ScYN2 (Pmmm)

ScYN2 was modelled from ScAlN2 (Pmmm; itself made from ScN by substitution) by replacing Al by Y.

Method
Structure relaxed by r2SCAN in the program VASP. Also run on that structure: the hybrid HSE06 (VASP). Relaxed separately: PBEsol (VASP).

Computing times, on virtual CPUs of a shared Intel Xeon server
Method | k-points | One run
r2SCAN (VASP) | 8×5×3 | not given
PBEsol (VASP) | 8×5×3 | not given
LAK (VASP) | 8×5×3 | not given
TASK (GPAW) | 8×5×3 | 12 min on 6 CPUs
r2SCANh (VASP) | 4×3×2 | not given
HSE06 (VASP) | 4×3×2 | not given
One run is the wall time to compute the 12-atom cell from scratch, at fixed geometry with those k-points, plus any analysis of its bands, orbitals and charges, which differs between methods.

The thermal expansion is from quasi-harmonic theory to first order, for the perfect crystal. Against 74 measured crystals, r2SCAN's mean coefficient was typically 10% off, and one time in ten 30% or more. PBEsol's was no worse, at 9% and 21%. The phonons were computed in supercells, with k-meshes of their own. The learned potential's expansion is only a rough guide: typically 10% off PBEsol's, and at times a third or more.

Properties
Method | Band gap (eV) | Formation energy (eV/atom) | Volume per atom (Å³) | Mean linear thermal expansion coefficient at 300 K (10⁻⁶/K)
r2SCAN | 0.45 | −2.063 | 13.09 | 9.07
HSE06 | 0.99 | n/a | n/a | n/a
PBEsol | 0.00 | −1.933 | 12.77 | 9.34

In r2SCAN the valence edge is mainly N p; the conduction edge is mainly Y d and Sc d.

Stability
At 0 K, r2SCAN finds no imaginary vibration at the zone centre.

Structure
data_ScYN2
_symmetry_space_group_name_H-M 'Pmmm'
_symmetry_Int_Tables_number 47
_cell_length_a 3.318
_cell_length_b 4.733
_cell_length_c 10.002
_cell_angle_alpha 90
_cell_angle_beta 90
_cell_angle_gamma 90
loop_
_atom_site_label
_atom_site_fract_x
_atom_site_fract_y
_atom_site_fract_z
N1 0 0.5 0.1792
N2 0.5 0 0
N3 0.5 0 0.3456
N4 0 0.5 0.5
Y1 0 0 0.1761
Y2 0.5 0.5 0
Sc1 0.5 0.5 0.3425
Sc2 0 0 0.5